Computed properties of C7H7NO3Se (P-1)

This crystal was modelled from C7H7NO3S (P-1) by replacing S by Se.

How was it computed?
The geometry is from HSE06+D3 (VASP, 520 eV cutoff) under symmetry constraints. Values from r2SCAN+D3(BJ) (our DFT code) and r2SCAN+rVV10 (our DFT code) follow a separate relaxation.

Computing times, on virtual CPUs of a shared AMD EPYC server
Method | k-points | One run
HSE06+D3 (VASP) | 2×2×2 | not given
r2SCAN+D3(BJ) (our DFT code) | 3×3×3 | 62 s on 1 CPU
r2SCAN+rVV10 (our DFT code) | 3×3×3 | 35 s on 1 CPU
B3PW91 (VASP) | 2×2×2 | not given
One run is the wall time to compute the 38-atom cell from scratch, at fixed geometry with those k-points, plus any analysis of its bands, orbitals and charges, which differs between methods. Semilocal runs correct the energies, forces and stresses of HSE06+D3 (VASP) for a coarse k-mesh, and a single run's time leaves them out.

The formation energy's elemental references include diamond-cubic C. HSE06+D3 (VASP): In tests on layered crystals, this functional mostly had a layer's own lattice within 1%, but put the layers 2 to 3% too far apart. The HSE06+D3 k-mesh is coarse, which can put its gap about 0.1 eV off.

Where are the atoms?
Triclinic, P-1 (No. 2), with a = 6.275 Å, b = 7.700 Å, c = 8.114 Å, α = 93.4°, β = 93.2°, γ = 92.3°
H 2i (0.801, 0.191, 0.306), 2i (0.614, 0.098, 0.550), 2i (0.162, 0.262, 0.868), 2i (0.347, 0.364, 0.625), 2i (0.439, 0.621, 0.123), 2i (0.784, 0.398, 0.025), 2i (0.537, 0.299, 0.081)
C 2i (0.083, 0.283, 0.455), 2i (0.122, 0.791, 0.571), 2i (0.774, 0.156, 0.564), 2i (0.124, 0.823, 0.279), 2i (0.082, 0.250, 0.746), 2i (0.187, 0.305, 0.611), 2i (0.359, 0.679, 0.019)
N 2i (0.197, 0.337, 0.315)
O 2i (0.112, 0.307, 0.176), 2i (0.373, 0.411, 0.341), 2i (0.506, 0.000, 0.809)
Se 2i (0.273, 0.908, 0.094)

What is known of its stability?
At 0 K, rVV10 in our DFT code finds no imaginary vibration at the zone centre.

What does the calculation predict?
Property | HSE06+D3 | r2SCAN+D3(BJ) | r2SCAN+rVV10
Band gap (eV) | 2.95 | 1.87 | 1.84
Formation energy (eV/atom) | n/a | −0.120 | −0.114
Volume per atom (Å³) | 10.27 | 9.95 | 9.83
Harmonic-mean electron mass (m_e) | n/a | n/a | 2.720

In HSE06+D3 the gap is indirect.